Relaxed structures: Ga7AlP2Sb6

In Ga7AlP2Sb6, every P atom was replaced by N or As. Each began in the structure of Ga7AlP2Sb6, and the atoms and the lattice relaxed within its symmetry.

Ga7AlP2Sb6 (R3m), relaxed in PBEsol (VASP):
{"group": "R3m", "cell": {"a": 4.216, "c": 82.565}, "sites": [["Al", "3a", 0, 0, 0.4947], ["Ga", "3a", 0, 0, 0.0017], ["Ga", "3a", 0, 0, 0.1248], ["Ga", "3a", 0, 0, 0.2483], ["Ga", "3a", 0, 0, 0.3783], ["Ga", "3a", 0, 0, 0.625], ["Ga", "3a", 0, 0, 0.755], ["Ga", "3a", 0, 0, 0.8717], ["P", "3a", 0, 0, 0.0961], ["P", "3a", 0, 0, 0.4661], ["Sb", "3a", 0, 0, 0.2164], ["Sb", "3a", 0, 0, 0.3463], ["Sb", "3a", 0, 0, 0.5931], ["Sb", "3a", 0, 0, 0.7228], ["Sb", "3a", 0, 0, 0.8399], ["Sb", "3a", 0, 0, 0.9697]]}

Ga7AlN2Sb6 (R3m), unstable to distortion according to a learned potential, relaxed in r2SCAN (VASP):
{"group": "R3m", "cell": {"a": 4.119, "c": 79.852}, "sites": [["Al", "3a", 0, 0, 0.5133], ["Ga", "3a", 0, 0, 0.133], ["Ga", "3a", 0, 0, 0.2381], ["Ga", "3a", 0, 0, 0.375], ["Ga", "3a", 0, 0, 0.6172], ["Ga", "3a", 0, 0, 0.7539], ["Ga", "3a", 0, 0, 0.8759], ["Ga", "3a", 0, 0, 0.9961], ["N", "3a", 0, 0, 0.5363], ["N", "3a", 0, 0, 0.8997], ["Sb", "3a", 0, 0, 0.0291], ["Sb", "3a", 0, 0, 0.1656], ["Sb", "3a", 0, 0, 0.2716], ["Sb", "3a", 0, 0, 0.408], ["Sb", "3a", 0, 0, 0.6503], ["Sb", "3a", 0, 0, 0.7869]]}

Ga7AlN2Sb6 (R3m), unstable to distortion according to a learned potential, relaxed in PBEsol (VASP):
{"group": "R3m", "cell": {"a": 4.095, "c": 79.871}, "sites": [["Al", "3a", 0, 0, 0.5136], ["Ga", "3a", 0, 0, 0.1331], ["Ga", "3a", 0, 0, 0.2378], ["Ga", "3a", 0, 0, 0.3751], ["Ga", "3a", 0, 0, 0.6171], ["Ga", "3a", 0, 0, 0.7541], ["Ga", "3a", 0, 0, 0.8759], ["Ga", "3a", 0, 0, 0.9961], ["N", "3a", 0, 0, 0.5367], ["N", "3a", 0, 0, 0.8997], ["Sb", "3a", 0, 0, 0.029], ["Sb", "3a", 0, 0, 0.1656], ["Sb", "3a", 0, 0, 0.2713], ["Sb", "3a", 0, 0, 0.4079], ["Sb", "3a", 0, 0, 0.6501], ["Sb", "3a", 0, 0, 0.7868]]}

Ga7AlAs2Sb6 (R3m), relaxed in PBEsol (VASP):
{"group": "R3m", "cell": {"a": 4.256, "c": 83.245}, "sites": [["Al", "3a", 0, 0, 0.4964], ["As", "3a", 0, 0, 0.0953], ["As", "3a", 0, 0, 0.4669], ["Ga", "3a", 0, 0, 0.0011], ["Ga", "3a", 0, 0, 0.1249], ["Ga", "3a", 0, 0, 0.2489], ["Ga", "3a", 0, 0, 0.3772], ["Ga", "3a", 0, 0, 0.625], ["Ga", "3a", 0, 0, 0.7534], ["Ga", "3a", 0, 0, 0.8728], ["Sb", "3a", 0, 0, 0.2172], ["Sb", "3a", 0, 0, 0.3455], ["Sb", "3a", 0, 0, 0.5933], ["Sb", "3a", 0, 0, 0.7215], ["Sb", "3a", 0, 0, 0.8412], ["Sb", "3a", 0, 0, 0.9694]]}

Ga7AlAs2Sb6 (R3m), held on the lattice of Ga7AlP2Sb6, relaxed in r2SCAN (VASP):
{"group": "R3m", "cell": {"a": 4.232, "c": 82.754}, "sites": [["Al", "3a", 0, 0, 0.4964], ["As", "3a", 0, 0, 0.0953], ["As", "3a", 0, 0, 0.4669], ["Ga", "3a", 0, 0, 0.0011], ["Ga", "3a", 0, 0, 0.1249], ["Ga", "3a", 0, 0, 0.2489], ["Ga", "3a", 0, 0, 0.3772], ["Ga", "3a", 0, 0, 0.625], ["Ga", "3a", 0, 0, 0.7534], ["Ga", "3a", 0, 0, 0.8728], ["Sb", "3a", 0, 0, 0.2172], ["Sb", "3a", 0, 0, 0.3455], ["Sb", "3a", 0, 0, 0.5933], ["Sb", "3a", 0, 0, 0.7215], ["Sb", "3a", 0, 0, 0.8411], ["Sb", "3a", 0, 0, 0.9694]]}

Ga7AlAs2Sb6 (R3m), held on the lattice of Ga7AlP2Sb6, relaxed in PBEsol (VASP):
{"group": "R3m", "cell": {"a": 4.218, "c": 82.524}, "sites": [["Al", "3a", 0, 0, 0.5036], ["As", "3a", 0, 0, 0.5332], ["As", "3a", 0, 0, 0.9048], ["Ga", "3a", 0, 0, 0.1272], ["Ga", "3a", 0, 0, 0.2466], ["Ga", "3a", 0, 0, 0.375], ["Ga", "3a", 0, 0, 0.6228], ["Ga", "3a", 0, 0, 0.7511], ["Ga", "3a", 0, 0, 0.8751], ["Ga", "3a", 0, 0, 0.9989], ["Sb", "3a", 0, 0, 0.0306], ["Sb", "3a", 0, 0, 0.1588], ["Sb", "3a", 0, 0, 0.2785], ["Sb", "3a", 0, 0, 0.4067], ["Sb", "3a", 0, 0, 0.6545], ["Sb", "3a", 0, 0, 0.7828]]}
